Relaxed structures: InSb

In InSb, one In atom in 16 was replaced by Si, Cd or Pb. All runs used one cell of 32 atoms, in which the atoms and the lattice relaxed.

Si substituting for In in InSb (F-43m), 1 in 16, relaxed in PBEsol (VASP):
{"group": "I-43m", "cell": {"a": 13.015}, "sites": [["In", "6b", 0, 0, 0.5], ["In", "24g", 0.0029, 0.2474, 0.7526], ["Sb", "8c", 0.1172, 0.1172, 0.1172], ["Sb", "24g", 0.1233, 0.3731, 0.3731], ["Si", "2a", 0, 0, 0]]}

Cd substituting for In in InSb (F-43m), 1 in 16, relaxed in PBEsol (VASP):
{"group": "I-43m", "cell": {"a": 13.031}, "sites": [["Cd", "2a", 0, 0, 0], ["In", "6b", 0, 0, 0.5], ["In", "24g", 0.002, 0.2495, 0.2495], ["Sb", "8c", 0.1234, 0.1234, 0.1234], ["Sb", "24g", 0.1246, 0.1246, 0.6259]]}

Pb substituting for In in InSb (F-43m), 1 in 16, relaxed in PBEsol (VASP):
{"group": "I-43m", "cell": {"a": 13.107}, "sites": [["In", "6b", 0, 0, 0.5], ["In", "24g", 0.0021, 0.2513, 0.7487], ["Pb", "2a", 0, 0, 0], ["Sb", "8c", 0.1292, 0.1292, 0.1292], ["Sb", "24g", 0.1245, 0.3751, 0.3751]]}
